Crystal record: Lu4Sb2BiAs (R3m)

Lu4Sb2BiAs was modelled from Sc2SbBi (R-3m) by replacing Sc by Lu, then making a 1 + 1 superlattice of Bi and As (0001) planes ({111} on the underlying cubic axes), then rearranging the Sb and As atoms into a pattern of space group R3m.

How was it computed?
We optimised the atoms and lattice with plane-wave r2SCAN in our DFT code, keeping the symmetry. For comparison we relaxed it with PBEsol (our DFT code) and the machine-learned potential PET-OMAD-S.

Computing times, on virtual CPUs of a shared AMD EPYC server
Method | k-points | One run
r2SCAN (our DFT code) | 8×8×8 | 5.2 min on 6 CPUs
r2SCAN (VASP) | 8×8×8 | not given
PBEsol (our DFT code) | 8×8×8 | 2.9 min on 4 CPUs
PET-OMAD-S | n/a | under 1 s on 1 CPU
One run is the wall time to compute the 16-atom cell from scratch, at fixed geometry with those k-points, plus any analysis of its bands, orbitals and charges, which differs between methods.

The density of states is a broadened average over interpolated bands, and can be 20% or more from the value at the Fermi level itself. The k-mesh alone can make changes of about 3% in the density of states, so its trend here is hardly resolved.

What does the calculation predict?
Formation energy (eV/atom): r2SCAN gives −1.248, PBEsol gives −1.051, PET-OMAD-S gives −0.909
Volume per atom (Å³): r2SCAN gives 27.04, PBEsol gives 26.07, PET-OMAD-S gives 26.60
Bulk modulus (GPa): PET-OMAD-S gives 53
Density of states within 0.4 eV of E_F (states/eV per atom): r2SCAN gives 0.14, PBEsol gives 0.18

It has no band gap in r2SCAN.

What is known of its stability?
At 0 K, PET-OMAD-S finds no imaginary vibration in a supercell of 64 atoms.

Where are the atoms?
data_Lu4Sb2BiAs
_symmetry_space_group_name_H-M 'R3m'
_symmetry_Int_Tables_number 160
_cell_length_a 4.229
_cell_length_b 4.229
_cell_length_c 83.812
_cell_angle_alpha 90
_cell_angle_beta 90
_cell_angle_gamma 120
loop_
_atom_site_label
_atom_site_fract_x
_atom_site_fract_y
_atom_site_fract_z
Lu1 0 0 0.5617
Lu2 0 0 0.0617
Lu3 0 0 0.3154
Lu4 0 0 0.8101
Lu5 0 0 0.1859
Lu6 0 0 0.6859
Lu7 0 0 0.9396
Lu8 0 0 0.4397
Sb1 0 0 0.874
Sb2 0 0 0.3741
Sb3 0 0 0.6271
As1 0 0 0.1248
As2 0 0 0.0006
Sb4 0 0 0.4982
Bi1 0 0 0.2506
Bi2 0 0 0.7506